Relaxed structures: BaSrNF

Films of BaSrNF with (11-20) faces were cut to different thicknesses. Each has the bulk's composition, and bare surfaces. Indices refer to the conventional cell of the ordered crystal (R3m). The in-plane lattice was held at the bulk's, and all atoms relaxed.

The (11-20) surface of BaSrNF (R3m), 3.8 Å film, relaxed in PBEsol (Quantum ESPRESSO):
8
Lattice="6.8271 0.0069 0 -2.1455 6.2618 0 0 0 14.9178" pbc="T T F"
Ba 1.58 1.124 6.341
Sr 3.35 4.888 6.669
F 5.443 3.557 6.992
N 1.33 6.103 7.263
N 2.403 2.972 7.655
F 6.516 0.426 7.926
Sr 4.423 1.757 8.249
Ba 0.508 4.255 8.577

The (11-20) surface of BaSrNF (R3m), 5.8 Å film, relaxed in PBEsol (Quantum ESPRESSO):
12
Lattice="6.8271 0.0069 0 -2.1455 6.2618 0 0 0 16.8356" pbc="T T F"
Ba 1.709 1.374 6.398
Sr 3.294 4.76 6.693
F 5.266 3.412 6.751
N 1.403 6.258 6.773
Sr 4.588 1.606 8.418
N 2.412 3.034 8.418
Ba 0.219 4.564 8.418
F 4.55 6.204 8.418
F 5.266 3.412 10.084
Sr 3.294 4.76 10.143
N 1.403 6.258 10.062
Ba 1.709 1.374 10.437

The (11-20) surface of BaSrNF (R3m), 7.7 Å film, relaxed in PBEsol (Quantum ESPRESSO):
16
Lattice="6.8271 0.0069 0 -2.1455 6.2618 0 0 0 18.7533" pbc="T T F"
Ba 1.608 1.335 6.334
Sr 3.318 4.789 6.642
F 5.376 3.418 6.918
N 1.364 6.23 6.974
N 2.391 3.023 8.012
F 6.682 0.083 8.099
Sr 4.49 1.653 8.334
Ba 0.324 4.55 8.498
Ba 1.396 1.419 10.255
Sr 3.417 4.784 10.419
F 5.61 3.214 10.655
N 1.319 6.154 10.741
F 6.449 0.287 11.836
N 2.437 3.099 11.779
Sr 4.391 1.658 12.111
Ba 0.535 4.466 12.419
